Relaxed structures: Al2GaP3

In Al2GaP3, a fraction x of the P atoms was replaced by N. Every composition used one cell of 12 atoms with 6 of these sites, and the atoms and the lattice relaxed.

Al2GaP3 (C2/m), relaxed in r2SCAN (VASP):
{"group": "C2/m", "cell": {"a": 6.192, "b": 10.81, "c": 3.581, "beta": 125.2}, "sites": [["Al", "4h", 0, 0.3345, 0.5], ["Ga", "2c", 0, 0, 0.5], ["P", "2b", 0, 0.5, 0], ["P", "4g", 0, 0.1712, 0]]}

Al2GaP3 (C2/m), relaxed in PBEsol (VASP):
{"group": "C2/m", "cell": {"a": 6.158, "b": 10.802, "c": 3.568, "beta": 125.09}, "sites": [["Al", "4h", 0, 0.3347, 0.5], ["Ga", "2c", 0, 0, 0.5], ["P", "2b", 0, 0.5, 0], ["P", "4g", 0, 0.1708, 0]]}

Al2GaPN2 (C2), relaxed in r2SCAN (VASP):
{"group": "C2", "cell": {"a": 5.715, "b": 9.426, "c": 2.958, "beta": 121.15}, "sites": [["Al", "2b", 0, 0.3724, 0.5], ["Al", "2b", 0, 0.6669, 0.5], ["Ga", "2b", 0, 0.9662, 0.5], ["N", "2a", 0, 0.5024, 0], ["N", "2a", 0, 0.8231, 0], ["P", "2a", 0, 0.1689, 0]]}

Al2GaPN2 (started in C2), relaxed in PBEsol (VASP):
{"group": "Imm2", "cell": {"a": 2.96, "b": 4.857, "c": 9.466}, "sites": [["Al", "2b", 0, 0.5, 0.1665], ["Al", "2b", 0, 0.5, 0.8724], ["Ga", "2b", 0, 0.5, 0.4657], ["N", "2a", 0, 0, 0.5031], ["N", "2a", 0, 0, 0.8235], ["P", "2a", 0, 0, 0.1687]]}

Al4Ga2PN5 (C2), unstable to distortion according to a learned potential, relaxed in PBEsol (VASP):
{"group": "C2", "cell": {"a": 5.281, "b": 9.255, "c": 5.261, "beta": 110.21}, "sites": [["Al", "4c", 0.2193, 0.8363, 0.7737], ["Al", "4c", 0.2297, 0.65, 0.2355], ["Ga", "4c", 0.2438, 0.0244, 0.2634], ["N", "2a", 0, 0.1581, 0], ["N", "2a", 0, 0.4957, 0], ["N", "2a", 0, 0.8027, 0], ["N", "2b", 0, 0.0041, 0.5], ["N", "2b", 0, 0.6799, 0.5], ["P", "2b", 0, 0.338, 0.5]]}

Al2GaN3 (Immm), relaxed in r2SCAN (VASP):
{"group": "Immm", "cell": {"a": 2.9, "b": 4.102, "c": 8.705}, "sites": [["Al", "4j", 0, 0.5, 0.1671], ["Ga", "2b", 0, 0.5, 0.5], ["N", "2c", 0, 0, 0.5], ["N", "4i", 0, 0, 0.1726]]}
